Relaxed structures: LiYB4H16

One point defect at a time was put into LiYB4H16: H vacancy (site 2 of 3); Li interstitial; F interstitial. The perfect cell has 44 atoms. Its lattice was held, and the atoms relaxed.

LiYB4H16 (P-42m), relaxed in rev-vdW-DF2 (VASP):
{"group": "P-42m", "cell": {"a": 6.124, "c": 5.487}, "sites": [["B", "4n", 0.2521, 0.2521, 0.7777], ["H", "4n", 0.1305, 0.1305, 0.6702], ["H", "4n", 0.2347, 0.2347, 0.0035], ["H", "8o", 0.2132, 0.446, 0.73], ["Li", "1a", 0, 0, 0], ["Y", "1d", 0.5, 0.5, 0]]}

A neutral H vacancy (site 2 of 3) in LiYB4H16 (P-42m), 44-atom cell, spin-polarized, relaxed in r2SCAN+D3(BJ) (VASP) (doubtful):
43
Lattice="6.0937 0 5.4455 0 6.0937 5.4455 -6.0937 0 5.4455" pbc="T T T"
H 0.773 0.773 1.761
H -0.726 0.856 3.632
H -1.403 2.73 3.857
H -2.651 1.185 4.1
H 3.261 1.186 4.154
B -1.489 1.56 4.23
H 1.186 3.261 4.154
Li 0.096 0.096 5.387
H -1.262 1.579 5.448
H -1.44 4.653 5.445
H 4.691 1.435 5.485
Y 3.057 3.057 5.488
H 1.435 4.691 5.485
B -4.58 1.514 6.628
B -1.544 4.55 6.676
H -3.401 1.277 6.892
B 1.617 1.617 6.918
H -4.817 2.692 6.892
H -1.308 3.372 6.933
H -2.721 4.786 6.933
H 2.797 1.331 6.998
H 1.331 2.797 6.998
H 0.807 0.807 7.244
H -0.804 5.289 7.259
H -0.954 0.652 9.116
H 0.856 5.367 9.078
H -1.429 2.593 9.34
H -3.501 4.665 9.34
H 2.73 4.691 9.302
H 1.185 3.443 9.546
B -1.633 1.439 9.713
B -4.655 4.461 9.713
B 1.56 4.605 9.676
H -1.375 4.719 10.736
H 1.412 1.412 10.843
Y 3.04 3.04 10.881
H 1.579 4.832 10.893
Li 6.064 6.064 10.877
B -1.447 4.646 11.968
H -1.201 3.479 12.268
H -2.614 4.893 12.268
H -0.698 5.396 12.527
H 0.652 5.14 14.561

A neutral H vacancy (site 2 of 3) in LiYB4H16 (P-42m), 44-atom cell, spin-polarized, relaxed in rev-vdW-DF2 (VASP):
43
Lattice="6.1237 0 5.4873 0 6.1237 5.4873 -6.1237 0 5.4873" pbc="T T T"
H 0.789 0.789 1.781
H -0.74 0.869 3.652
H -1.399 2.763 3.9
H -2.681 1.22 4.104
H 3.268 1.204 4.181
H 1.204 3.268 4.181
B -1.505 1.58 4.257
Li 0.09 0.09 5.419
H 4.704 1.447 5.531
H -1.293 1.575 5.487
Y 3.071 3.071 5.527
H -1.452 4.672 5.495
H 1.447 4.704 5.531
Li -0.026 6.097 5.493
B -4.589 1.534 6.681
B -1.563 4.561 6.734
H -3.401 1.296 6.946
H -4.828 2.722 6.946
H 2.816 1.337 7.026
B 1.628 1.628 6.97
H 1.337 2.816 7.026
H -1.326 3.373 6.99
H -2.751 4.797 6.99
H 0.817 0.817 7.323
H -0.82 5.304 7.328
H 0.869 5.384 9.14
H -0.961 0.661 9.19
H -1.435 2.619 9.418
H -3.504 4.689 9.418
H 2.763 4.725 9.387
H 1.22 3.443 9.591
B 1.58 4.618 9.744
B -1.645 1.455 9.79
B -4.669 4.478 9.79
H -1.388 4.736 10.821
H 1.429 1.429 10.929
Y 3.057 3.057 10.962
H 1.575 4.831 10.974
B -1.465 4.659 12.063
H -1.217 3.482 12.363
H -2.642 4.906 12.363
H -0.71 5.413 12.63
H 0.661 5.163 14.677

A neutral F interstitial in LiYB4H16 (P-42m), 44-atom cell, spin-polarized, relaxed in r2SCAN+D3(BJ) (VASP):
{"group": "I-4", "cell": {"a": 8.618, "c": 10.891}, "sites": [["B", "8g", 0.0312, 0.2636, 0.0819], ["B", "8g", 0.047, 0.2178, 0.6103], ["F", "2d", 0, 0.5, 0.75], ["H", "8g", 0.0368, 0.2348, 0.9704], ["H", "8g", 0.0423, 0.1483, 0.1434], ["H", "8g", 0.057, 0.2159, 0.4964], ["H", "8g", 0.0726, 0.0956, 0.6576], ["H", "8g", 0.08, 0.7316, 0.6392], ["H", "8g", 0.0919, 0.669, 0.1022], ["H", "8g", 0.1364, 0.3567, 0.102], ["H", "8g", 0.1539, 0.3074, 0.6355], ["Li", "2a", 0, 0, 0], ["Li", "2b", 0, 0, 0.5], ["Y", "4f", 0, 0.5, 0.5509]]}

A neutral F interstitial in LiYB4H16 (P-42m), 44-atom cell, spin-polarized, relaxed in rev-vdW-DF2 (VASP):
{"group": "I-4", "cell": {"a": 8.66, "c": 10.975}, "sites": [["B", "8g", 0.03, 0.2653, 0.0819], ["B", "8g", 0.0462, 0.219, 0.6098], ["F", "2d", 0, 0.5, 0.75], ["H", "8g", 0.0357, 0.2363, 0.9704], ["H", "8g", 0.0406, 0.1495, 0.1434], ["H", "8g", 0.0553, 0.2168, 0.496], ["H", "8g", 0.0715, 0.0966, 0.6575], ["H", "8g", 0.0811, 0.7301, 0.6389], ["H", "8g", 0.0932, 0.6667, 0.1024], ["H", "8g", 0.1357, 0.3583, 0.1025], ["H", "8g", 0.1535, 0.3084, 0.6353], ["Li", "2a", 0, 0, 0], ["Li", "2b", 0, 0, 0.5], ["Y", "4f", 0, 0.5, 0.5514]]}
